Relaxed structures: MoVS3Se

In MoVS3Se, every Mo atom was replaced by Sn, W or Re. Each began in the structure of MoVS3Se, and the atoms and the lattice relaxed within its symmetry.

SnVS3Se (P3m1), spin-polarized, relaxed in PBE+D3(BJ) (GPAW):
{"group": "P3m1", "cell": {"a": 3.41, "c": 11.479}, "sites": [["S", "1a", 0, 0, 0.4005], ["S", "1c", "2/3", "1/3", 0.6272], ["S", "1c", "2/3", "1/3", 0.8693], ["Se", "1a", 0, 0, 0.0956], ["Sn", "1c", "2/3", "1/3", 0.2591], ["V", "1a", 0, 0, 0.7483]]}

ReVS3Se (P3m1), relaxed in PBE+D3(BJ) (GPAW):
{"group": "P3m1", "cell": {"a": 3.147, "c": 11.641}, "sites": [["Re", "1c", "2/3", "1/3", 0.2576], ["S", "1a", 0, 0, 0.3887], ["S", "1c", "2/3", "1/3", 0.6235], ["S", "1c", "2/3", "1/3", 0.8762], ["Se", "1a", 0, 0, 0.1038], ["V", "1a", 0, 0, 0.7502]]}
